Computed properties of TaCrAlC (P-6m2)

The starting structure is a calculated one from the Open Quantum Materials Database.

How was it computed?
The geometry is from r2SCAN (our DFT code, 500 eV cutoff) under symmetry constraints. Single-point runs followed with the hybrid HSE06 (our DFT code). Values from PBEsol (our DFT code) follow a separate relaxation.

Computing times, on virtual CPUs of a shared AMD EPYC server
Method | k-points | One run
r2SCAN (our DFT code) | 15×15×3 | 1.7 min on 1 CPU
r2SCAN (VASP) | 15×15×3 | not given
PBEsol (our DFT code) | 15×15×3 | 66 s on 1 CPU
r2SCAN+rVV10 (our DFT code) | 15×15×3 | 72 s on 1 CPU
HSE06 (our DFT code) | 14×14×3 | 1.7 min on 12 CPUs
HSE12s (our DFT code) | 14×14×3 | 93 s on 12 CPUs
PBEsol+DMFT (w2dynamics) | 12×12×2 | not given
One run is the wall time to compute the 8-atom cell from scratch, at fixed geometry with those k-points, plus any analysis of its bands, orbitals and charges, which differs between methods. DMFT's k-points and times are for primitive cells, which can have fewer atoms, and one run covers its bands and all the iterations of its loop.

r2SCAN tends to overstate a metal's moments. The formation energy's elemental references include diamond-cubic C. HSE06 tends to make a metal's bands too wide and its moments too large, so a GGA is often nearer to measurement. The density of states is a broadened average over interpolated bands, and can be 20% or more from the value at the Fermi level itself. Bulk TaCrAlC was computed with parallel spins. At its relaxed geometry under PBEsol, the lower of two antiparallel starts ends within 15 meV per magnetic atom, so the true order is left open. That test may not hold for r2SCAN, which finds much larger moments.

Where are the atoms?
{"space_group": "P-6m2 (No. 187)", "abc_angstrom": [3.003, 3.003, 13.413], "angles": [90, 90, 120], "sites": [["C", "2h", 0.3333, 0.6667, 0.2313], ["Al", "1e", 0.6667, 0.3333, 0], ["Al", "1b", 0, 0, 0.5], ["Cr", "2g", 0, 0, 0.1582], ["Ta", "2i", 0.6667, 0.3333, 0.3317]]}

What is known of its stability?
At 0 K, PBEsol finds no imaginary vibration at the zone centre.

What does the calculation predict?
Property | Method and value
Formation energy (eV/atom) | r2SCAN gives −0.353, PBEsol gives −0.354
Spin moment per atom (μB) | r2SCAN gives 0.47, HSE06 gives 0.54, PBEsol gives 0.06
Volume per atom (Å³) | r2SCAN gives 13.09, PBEsol gives 12.60
Bulk modulus (GPa) | PBEsol gives 187
Density of states at E_F (states/eV per atom) | r2SCAN gives 0.39, HSE06 gives 0.30, PBEsol gives 0.60

It has no band gap in r2SCAN, and the states at the Fermi level are mainly Cr d and Ta d. It has none in HSE06 or HSE12s either. Dynamical mean-field theory (PBEsol+DMFT in w2dynamics; U = 4.5 eV and J = 0.7 eV on Cr d) describes the paramagnet at 600 K. Such results depend on U and J. The paramagnet is a Fermi liquid. It has a mass enhancement of 1.5 and no large unscreened d moment.